Relaxed structures: NiCr2TiO6

In NiCr2TiO6, one Ti atom in 4 was replaced by Zr, Nb or Bi. All runs used one cell of 40 atoms, in which the atoms and the lattice relaxed.

NiCr2TiO6 (R3), spin-polarized, relaxed in r2SCAN+rVV10:
{"group": "R3", "cell": {"a": 4.977, "c": 13.622}, "sites": [["Cr", "3a", 0, 0, 0.2029], ["Cr", "3a", 0, 0, 0.6989], ["Ni", "3a", 0, 0, 0.0004], ["O", "9b", 0.0003, 0.3133, 0.1067], ["O", "9b", 0.0386, 0.6765, 0.2697], ["Ti", "3a", 0, 0, 0.4982]]}

Zr substituting for Ti in NiCr2TiO6 (R3), 1 in 4, spin-polarized, relaxed in r2SCAN:
{"group": "R3", "cell": {"a": 10.048, "c": 13.685}, "sites": [["Cr", "3a", 0, 0, 0.3005], ["Cr", "3a", 0, 0, 0.7965], ["Cr", "9b", 0.0054, 0.5039, 0.797], ["Cr", "9b", 0.1681, 0.8307, 0.6347], ["Ni", "3a", 0, 0, 0.9995], ["Ni", "9b", 0.0021, 0.5013, 0], ["O", "9b", 0.0021, 0.8458, 0.8928], ["O", "9b", 0.0071, 0.8343, 0.2258], ["O", "9b", 0.0097, 0.3335, 0.2255], ["O", "9b", 0.0204, 0.1813, 0.7287], ["O", "9b", 0.0217, 0.6818, 0.7307], ["O", "9b", 0.1534, 0.6791, 0.2292], ["O", "9b", 0.1566, 0.0089, 0.3958], ["O", "9b", 0.1628, 0.4813, 0.7301], ["Ti", "9b", 0.0004, 0.4996, 0.5019], ["Zr", "3a", 0, 0, 0.5084]]}

Zr substituting for Ti in NiCr2TiO6 (R3), 1 in 4, spin-polarized, relaxed in PBEsol:
{"group": "R3", "cell": {"a": 9.942, "c": 13.643}, "sites": [["Cr", "3a", 0, 0, 0.3018], ["Cr", "3a", 0, 0, 0.7961], ["Cr", "9b", 0.0059, 0.5044, 0.7971], ["Cr", "9b", 0.1687, 0.3379, 0.6353], ["Ni", "3a", 0, 0, 0.9986], ["Ni", "9b", 0.0031, 0.5016, 0.999], ["O", "9b", 0.0077, 0.8365, 0.226], ["O", "9b", 0.0106, 0.3349, 0.2258], ["O", "9b", 0.0183, 0.1795, 0.7286], ["O", "9b", 0.0201, 0.6799, 0.7304], ["O", "9b", 0.1513, 0.6785, 0.2297], ["O", "9b", 0.1556, 0.1551, 0.8923], ["O", "9b", 0.1583, 0.0093, 0.3966], ["O", "9b", 0.1626, 0.4833, 0.7299], ["Ti", "9b", 0.0006, 0.4999, 0.5014], ["Zr", "3a", 0, 0, 0.5092]]}

Zr substituting for Ti in NiCr2TiO6 (R3), 1 in 4, spin-polarized, relaxed in r2SCAN+rVV10:
{"group": "R3", "cell": {"a": 10.026, "c": 13.637}, "sites": [["Cr", "3a", 0, 0, 0.3006], ["Cr", "3a", 0, 0, 0.7964], ["Cr", "9b", 0.0054, 0.5039, 0.7969], ["Cr", "9b", 0.1683, 0.8308, 0.6345], ["Ni", "3a", 0, 0, 0.9994], ["Ni", "9b", 0.0023, 0.5014, 0], ["O", "9b", 0.0019, 0.8458, 0.8928], ["O", "9b", 0.0072, 0.8345, 0.2259], ["O", "9b", 0.0099, 0.3336, 0.2256], ["O", "9b", 0.0201, 0.1811, 0.7286], ["O", "9b", 0.0215, 0.6818, 0.7306], ["O", "9b", 0.1529, 0.679, 0.2292], ["O", "9b", 0.1567, 0.0089, 0.3959], ["O", "9b", 0.1629, 0.4815, 0.7301], ["Ti", "9b", 0.0003, 0.4996, 0.5019], ["Zr", "3a", 0, 0, 0.5089]]}

Zr substituting for Ti in NiCr2TiO6 (R3), 1 in 4, spin-polarized, relaxed in HSE06:
{"group": "R3", "cell": {"a": 10.053, "c": 13.669}, "sites": [["Cr", "3a", 0, 0, 0.3001], ["Cr", "3a", 0, 0, 0.7971], ["Cr", "9b", 0.0052, 0.5037, 0.7975], ["Cr", "9b", 0.1676, 0.8304, 0.6346], ["Ni", "3a", 0, 0, 0.0004], ["Ni", "9b", 0.0016, 0.5011, 0.0009], ["O", "9b", 0.0004, 0.3427, 0.8915], ["O", "9b", 0.003, 0.8458, 0.8924], ["O", "9b", 0.0065, 0.8336, 0.2252], ["O", "9b", 0.0223, 0.1821, 0.7291], ["O", "9b", 0.0233, 0.6826, 0.7311], ["O", "9b", 0.1543, 0.6792, 0.2289], ["O", "9b", 0.1559, 0.0096, 0.3956], ["O", "9b", 0.1618, 0.4794, 0.7305], ["Ti", "9b", 0.0004, 0.4995, 0.5014], ["Zr", "3a", 0, 0, 0.5074]]}

Nb substituting for Ti in NiCr2TiO6 (R3), 1 in 4, spin-polarized, relaxed in r2SCAN:
{"group": "R3", "cell": {"a": 10.022, "c": 13.717}, "sites": [["Cr", "3a", 0, 0, 0.2973], ["Cr", "3a", 0, 0, 0.7973], ["Cr", "9b", 0.005, 0.5033, 0.7973], ["Cr", "9b", 0.1674, 0.3354, 0.635], ["Nb", "3a", 0, 0, 0.5013], ["Ni", "3a", 0, 0, 0.9996], ["Ni", "9b", 0.0012, 0.5011, 0.0001], ["O", "9b", 0.0006, 0.8443, 0.8933], ["O", "9b", 0.0008, 0.3443, 0.8932], ["O", "9b", 0.0086, 0.8329, 0.226], ["O", "9b", 0.0197, 0.1813, 0.7301], ["O", "9b", 0.0209, 0.6817, 0.7307], ["O", "9b", 0.1546, 0.0089, 0.3963], ["O", "9b", 0.1618, 0.6768, 0.2278], ["O", "9b", 0.1624, 0.4815, 0.7307], ["Ti", "9b", 0.0019, 0.5001, 0.5015]]}

Nb substituting for Ti in NiCr2TiO6 (R3), 1 in 4, spin-polarized, relaxed in PBEsol:
{"group": "R3", "cell": {"a": 9.909, "c": 13.691}, "sites": [["Cr", "3a", 0, 0, 0.2982], ["Cr", "3a", 0, 0, 0.7978], ["Cr", "9b", 0.0049, 0.5037, 0.7977], ["Cr", "9b", 0.1663, 0.3357, 0.6364], ["Nb", "3a", 0, 0, 0.5007], ["Ni", "3a", 0, 0, 0.9993], ["Ni", "9b", 0.0015, 0.5018, 0.9994], ["O", "9b", 0.0096, 0.8348, 0.2262], ["O", "9b", 0.0116, 0.3345, 0.2266], ["O", "9b", 0.0172, 0.1792, 0.7302], ["O", "9b", 0.0198, 0.6806, 0.7305], ["O", "9b", 0.1566, 0.0101, 0.3959], ["O", "9b", 0.1573, 0.1553, 0.8934], ["O", "9b", 0.1596, 0.6734, 0.2266], ["O", "9b", 0.162, 0.4832, 0.7307], ["Ti", "9b", 0.0027, 0.5005, 0.5014]]}

Nb substituting for Ti in NiCr2TiO6 (R3), 1 in 4, spin-polarized, relaxed in r2SCAN+rVV10:
{"group": "R3", "cell": {"a": 9.999, "c": 13.671}, "sites": [["Cr", "3a", 0, 0, 0.2974], ["Cr", "3a", 0, 0, 0.7972], ["Cr", "9b", 0.0049, 0.5033, 0.7973], ["Cr", "9b", 0.1674, 0.3355, 0.6348], ["Nb", "3a", 0, 0, 0.5015], ["Ni", "3a", 0, 0, 0.9995], ["Ni", "9b", 0.0013, 0.5011, 0.0001], ["O", "9b", 0.0005, 0.8443, 0.8933], ["O", "9b", 0.0005, 0.3442, 0.8932], ["O", "9b", 0.0087, 0.8331, 0.2262], ["O", "9b", 0.0195, 0.1811, 0.73], ["O", "9b", 0.0207, 0.6816, 0.7307], ["O", "9b", 0.1548, 0.0089, 0.3962], ["O", "9b", 0.1613, 0.6768, 0.2279], ["O", "9b", 0.1625, 0.4817, 0.7306], ["Ti", "9b", 0.0019, 0.5001, 0.5015]]}

Bi substituting for Ti in NiCr2TiO6 (R3), 1 in 4, spin-polarized, relaxed in r2SCAN:
{"group": "R3", "cell": {"a": 10.124, "c": 13.609}, "sites": [["Bi", "3a", 0, 0, 0.5211], ["Cr", "3a", 0, 0, 0.3035], ["Cr", "3a", 0, 0, 0.7945], ["Cr", "9b", 0.0084, 0.5063, 0.7968], ["Cr", "9b", 0.1688, 0.8278, 0.6334], ["Ni", "3a", 0, 0, 0.9989], ["Ni", "9b", 0.0042, 0.5029, 0.0018], ["O", "9b", 0.0036, 0.8372, 0.2256], ["O", "9b", 0.0045, 0.8488, 0.8916], ["O", "9b", 0.0097, 0.334, 0.2244], ["O", "9b", 0.0213, 0.1813, 0.7253], ["O", "9b", 0.0245, 0.6824, 0.7308], ["O", "9b", 0.1341, 0.6818, 0.2301], ["O", "9b", 0.1606, 0.0128, 0.3962], ["O", "9b", 0.1632, 0.4816, 0.7296], ["Ti", "9b", 0.1664, 0.3346, 0.8354]]}

Bi substituting for Ti in NiCr2TiO6 (R3), 1 in 4, spin-polarized, relaxed in PBEsol:
{"group": "R3", "cell": {"a": 10.035, "c": 13.525}, "sites": [["Bi", "3a", 0, 0, 0.5272], ["Cr", "3a", 0, 0, 0.3066], ["Cr", "3a", 0, 0, 0.7933], ["Cr", "9b", 0.0091, 0.5072, 0.7968], ["Cr", "9b", 0.1696, 0.8273, 0.633], ["Ni", "3a", 0, 0, 0.9976], ["Ni", "9b", 0.0068, 0.5037, 0.0013], ["O", "9b", 0.0026, 0.8485, 0.8904], ["O", "9b", 0.0032, 0.8404, 0.2258], ["O", "9b", 0.0103, 0.3358, 0.2246], ["O", "9b", 0.0199, 0.1797, 0.7239], ["O", "9b", 0.0235, 0.6803, 0.7305], ["O", "9b", 0.1294, 0.6823, 0.2312], ["O", "9b", 0.1629, 0.0145, 0.3974], ["O", "9b", 0.1629, 0.4835, 0.729], ["Ti", "9b", 0.167, 0.3354, 0.8349]]}

Bi substituting for Ti in NiCr2TiO6 (R3), 1 in 4, spin-polarized, relaxed in r2SCAN+rVV10:
{"group": "R3", "cell": {"a": 10.104, "c": 13.553}, "sites": [["Bi", "3a", 0, 0, 0.5223], ["Cr", "3a", 0, 0, 0.3039], ["Cr", "3a", 0, 0, 0.7942], ["Cr", "9b", 0.0084, 0.5063, 0.7967], ["Cr", "9b", 0.1691, 0.8279, 0.633], ["Ni", "3a", 0, 0, 0.9989], ["Ni", "9b", 0.0046, 0.5032, 0.0019], ["O", "9b", 0.0037, 0.8375, 0.2259], ["O", "9b", 0.0043, 0.8489, 0.8916], ["O", "9b", 0.0099, 0.334, 0.2246], ["O", "9b", 0.021, 0.1811, 0.725], ["O", "9b", 0.0244, 0.6823, 0.7306], ["O", "9b", 0.1335, 0.6816, 0.2298], ["O", "9b", 0.1605, 0.0126, 0.3966], ["O", "9b", 0.1633, 0.4819, 0.7296], ["Ti", "9b", 0.1666, 0.3347, 0.8354]]}

Bi substituting for Ti in NiCr2TiO6 (R3), 1 in 4, spin-polarized, relaxed in HSE06:
{"group": "R3", "cell": {"a": 10.119, "c": 13.625}, "sites": [["Bi", "3a", 0, 0, 0.5164], ["Cr", "3a", 0, 0, 0.3016], ["Cr", "3a", 0, 0, 0.7956], ["Cr", "9b", 0.0086, 0.5063, 0.7973], ["Cr", "9b", 0.1688, 0.8283, 0.6339], ["Ni", "3a", 0, 0, 0], ["Ni", "9b", 0.003, 0.5023, 0.0025], ["O", "9b", 0.0004, 0.3427, 0.8908], ["O", "9b", 0.0034, 0.8354, 0.2249], ["O", "9b", 0.0048, 0.8482, 0.8916], ["O", "9b", 0.0229, 0.1823, 0.7267], ["O", "9b", 0.0257, 0.6833, 0.7311], ["O", "9b", 0.1378, 0.6808, 0.2295], ["O", "9b", 0.1591, 0.0127, 0.3958], ["O", "9b", 0.1624, 0.4799, 0.7301], ["Ti", "9b", 0.1657, 0.3337, 0.8349]]}
